Relaxed structures: BaN2

The amount of Zr in BaN2 was varied, by putting it in place of one Ba atom in cells of 24 and 12 atoms. In each cell the atoms and the lattice relaxed.

Zr substituting for Ba in BaN2 (C2/c), 12.5% Zr, relaxed in r2SCAN (VASP):
24
Lattice="7.0653 -4.4265 0.0677 -7.0653 -4.4265 -0.0677 1.8112 4.4265 -6.7909" pbc="T T T"
N 4.172 0.665 -6.68
N 0.307 2.896 -6.567
N -3.238 0.627 -6.537
N 0.299 -1.49 -6.41
Ba 1.358 -3.58 -5.093
Ba -2.204 -1.329 -5.12
Ba 4.921 -1.329 -5.066
Ba 1.358 1.037 -5.093
N 2.418 -1.49 -3.776
N -1.111 -3.799 -3.717
N -4.656 -1.53 -3.687
N -1.455 0.665 -3.506
N 2.903 -0.552 -3.187
N -0.595 -2.865 -3.108
N 2.944 -5.042 -2.915
N 5.889 -2.835 -2.635
Ba 0.428 -5.283 -1.652
Zr 3.985 -3.805 -1.664
Ba -3.08 -3.073 -1.732
Ba 0.478 -0.857 -1.743
N 2.082 -2.835 -0.692
N 5.027 -5.042 -0.413
N 1.501 -7.291 -0.288
N -1.997 -4.979 -0.208

Zr substituting for Ba in BaN2 (C2/c), 12.5% Zr, relaxed in PBEsol (VASP):
24
Lattice="6.9631 -4.3646 0.0519 -6.9631 -4.3646 -0.0519 1.7996 4.3646 -6.7252" pbc="T T T"
N 4.117 0.645 -6.602
N -3.174 0.609 -6.464
N 0.317 2.859 -6.498
N 0.305 -1.49 -6.356
Ba -2.156 -1.319 -5.066
Ba 1.35 -3.523 -5.044
Ba 4.856 -1.319 -5.022
Ba 1.35 0.991 -5.044
N -1.09 -3.755 -3.676
N 2.395 -1.49 -3.732
N -4.58 -1.506 -3.642
N -1.418 0.645 -3.486
N 2.878 -0.54 -3.151
N -0.577 -2.816 -3.073
N 2.913 -4.958 -2.897
N 5.846 -2.799 -2.632
Zr 3.931 -3.703 -1.655
Ba -3.032 -3.025 -1.707
Ba 0.479 -0.837 -1.733
Ba 0.421 -5.202 -1.629
N 2.017 -2.799 -0.679
N 4.949 -4.958 -0.414
N 1.477 -7.181 -0.29
N -1.979 -4.904 -0.212

Zr substituting for Ba in BaN2 (C2/c), 25% Zr, relaxed in r2SCAN (VASP):
12
Lattice="0 4.3669 0 -6.8351 0 -0.0395 1.6395 -2.1835 6.4709" pbc="T T T"
N -1.195 2.849 0.243
Ba -3.895 3.067 1.455
Ba -0.411 0.883 1.751
N -3.112 0.665 2.962
N -5.963 2.737 3.229
N -5.614 -0.523 3.709
N -2.761 1.6 3.732
Ba -1.334 -0.778 4.838
Zr -4.751 0.97 4.819
N -3.888 -0.523 5.928
N 0.094 1.6 5.945
N -3.539 -1.63 6.409

Zr substituting for Ba in BaN2 (C2/c), 25% Zr, relaxed in PBEsol (VASP):
12
Lattice="0 4.329 0 -6.7517 0 -0.0365 1.6172 -2.1645 6.3741" pbc="T T T"
N -1.18 2.819 0.243
Ba -3.844 3.038 1.424
Ba -0.411 0.874 1.736
N -3.075 0.655 2.917
N -5.885 2.696 3.19
N -5.543 -0.519 3.655
N -2.711 1.598 3.668
Zr -4.695 0.986 4.749
Ba -1.319 -0.77 4.767
N -3.847 -0.519 5.843
N 0.073 1.598 5.866
N -3.505 -1.633 6.308
